Relaxed structures: Si

One point defect at a time was put into pure Si: Si vacancy; Li interstitial; H interstitial. The perfect cell has 32 atoms. Its lattice was held, and the atoms relaxed.

A neutral Si vacancy in Si (Fd-3m), 32-atom cell, relaxed in PBE (GPAW):
{"group": "I-43m", "cell": {"a": 10.951}, "sites": [["Si", "6b", 0, 0, 0.5], ["Si", "8c", 0.1201, 0.1201, 0.1201], ["Si", "24g", 0.0001, 0.2478, 0.2478], ["Si", "24g", 0.1255, 0.3743, 0.3743]]}

A neutral Li interstitial in Si (Fd-3m), 32-atom cell, relaxed in PBE (GPAW):
{"group": "I-43m", "cell": {"a": 10.951}, "sites": [["Li", "2a", 0, 0, 0], ["Si", "8c", 0.1295, 0.1295, 0.8705], ["Si", "8c", 0.2467, 0.2467, 0.2467], ["Si", "12d", 0, 0.25, 0.5], ["Si", "12e", 0, 0, 0.2512], ["Si", "24g", 0.1243, 0.3753, 0.6247]]}

A neutral H interstitial in Si (Fd-3m), 32-atom cell, relaxed in PBE (GPAW):
{"group": "R-3m", "cell": {"a": 15.487, "c": 9.484}, "sites": [["H", "3a", 0, 0, 0], ["Si", "6c", 0, 0, 0.1709], ["Si", "18h", 0.0005, 0.5002, 0.8759], ["Si", "18h", 0.0839, 0.1678, 0.5388], ["Si", "18h", 0.0859, 0.1718, 0.7863], ["Si", "36i", 0.0005, 0.2506, 0.1248]]}
